Relaxed structures: InSe

Films of InSe with (001) faces were cut to different thicknesses. Each has the bulk's composition, and bare surfaces. The in-plane lattice was held at the bulk's, and all atoms relaxed.

The (001) surface of InSe (Pnnm), 4.1 Å film, relaxed in PBEsol (VASP):
8
Lattice="4.4566 0 0 0 11.0808 0 0 0 15.0642" pbc="T T F"
Se 2.228 2.463 5.936
Se 2.228 8.618 5.936
In 0 1.397 7.074
In 0 9.684 7.074
In 2.228 4.143 7.991
In 2.228 6.938 7.991
Se 0 3.077 9.128
Se 0 8.003 9.128

The (001) surface of InSe (Pnnm), 6.2 Å film, relaxed in PBEsol (VASP):
12
Lattice="4.4566 0 0 0 11.0808 0 0 0 17.1285" pbc="T T F"
Se 2.124 1.677 6.37
Se 2.333 9.404 6.37
In 2.163 4.133 6.793
In 2.293 6.948 6.793
In 0.641 1.239 8.564
Se 4.418 3.88 8.564
Se 0.038 7.2 8.564
In 3.815 9.842 8.564
In 2.163 4.133 10.335
In 2.293 6.948 10.335
Se 2.124 1.677 10.759
Se 2.333 9.404 10.759

The (001) surface of InSe (Pnnm), 8.3 Å film, relaxed in PBEsol (VASP):
16
Lattice="4.4566 0 0 0 11.0808 0 0 0 19.1927" pbc="T T F"
Se 2.228 2.46 4.204
Se 2.228 8.621 4.204
In 0 1.397 5.344
In 0 9.684 5.344
In 2.228 4.143 6.255
In 2.228 6.938 6.255
Se 0 3.079 7.397
Se 0 8.001 7.397
Se 2.228 2.461 11.795
Se 2.228 8.62 11.795
In 0 1.398 12.937
In 0 9.683 12.937
In 2.228 4.143 13.848
In 2.228 6.937 13.848
Se 0 3.081 14.989
Se 0 8 14.989

The (001) surface of InSe (Pnnm), 10.3 Å film, relaxed in PBEsol (VASP):
20
Lattice="4.4566 0 0 0 11.0808 0 0 0 21.257" pbc="T T F"
Se 2.249 1.683 6.386
Se 2.207 9.398 6.386
In 2.287 4.142 6.938
In 2.17 6.939 6.938
In 0.498 1.295 8.355
In 3.958 9.786 8.355
Se 0.001 3.919 8.631
Se 4.455 7.162 8.631
Se 2.15 1.568 10.628
In 2.423 4.142 10.628
In 2.034 6.939 10.628
Se 2.306 9.513 10.628
Se 0.001 3.919 12.626
Se 4.455 7.162 12.626
In 0.498 1.295 12.902
In 3.958 9.786 12.902
In 2.287 4.142 14.319
In 2.17 6.939 14.319
Se 2.249 1.683 14.871
Se 2.207 9.398 14.871
